Computed properties of ScRhPdCu (Pmmm)

ScRhPdCu was built from ZrRhPdCu (Pmmm) by replacing Zr by Sc.

The DFT code relaxed the cell in r2SCAN, with the DFT code's soft PAW datasets, plane waves to 500 eV, Gaussian smearing of 0.1 eV. A copy was also relaxed with PBEsol.

Computing times, on virtual CPUs of a shared AMD EPYC server
Method | k-points | One run
r2SCAN | 10×10×9 | 36 s on 1 CPU
PBEsol | 10×10×9 | 34 s on 1 CPU
r2SCAN+D3(BJ)-ATM | 10×10×9 | 24 s on 1 CPU
HSE06 | 8×8×7 | 69 s on 2 CPUs
One run is the wall time to compute the 4-atom cell from scratch, at fixed geometry with those k-points, plus any analysis of its bands, orbitals and charges, which differs between methods.

The plasma energy is the unscreened one, from the bands' slopes on the Fermi surface, which was sampled on a fine grid of its own, and not on the k-mesh. It is not the plasmon's energy, which is shifted by transitions between bands. Among metals that have been measured, Drude fits to optical data mostly come within 10% of such values for simple and noble metals. They are up to about 40% lower for transition metals and their compounds, and lower still for strongly correlated ones. The mean over directions is a root mean square. The resistivity is only the part that phonons cause in a perfect, ordered crystal, by the Boltzmann equation with harmonic phonons and no thermal expansion. In tests, half of 74 compounds measured 1.1 to 2 times r2SCAN's value, or 1.2 to 2.1 times PBEsol's, in part from their defects. A quarter measured more, carbides often several times as much, and a few about a third less than was computed. The mean over directions is the inverse of the mean conductivity, and is near a polycrystal's value.

The crystal is orthorhombic (Pmmm). Its primitive cell in fractional coordinates:
a, b, c = 3.638, 3.93, 4.092 Å; α, β, γ = 90°, 90°, 90°
Cu 0 0.5 0.5
Sc 0 0 0
Rh 0.5 0.5 0
Pd 0.5 0 0.5

Method | Formation energy (eV/atom) | Volume per atom (Å³) | Resistivity from phonons at 300 K (mean over directions), in μΩ cm | Drude plasma energy (mean over directions), in eV
r2SCAN | −0.681 | 14.63 | 13.0 | 4.72
PBEsol | −0.647 | 14.33 | 14.3 | 4.53

It has no band gap in r2SCAN. It has none in HSE06 either.

At 0 K, r2SCAN finds no imaginary vibration in a supercell of 144 atoms.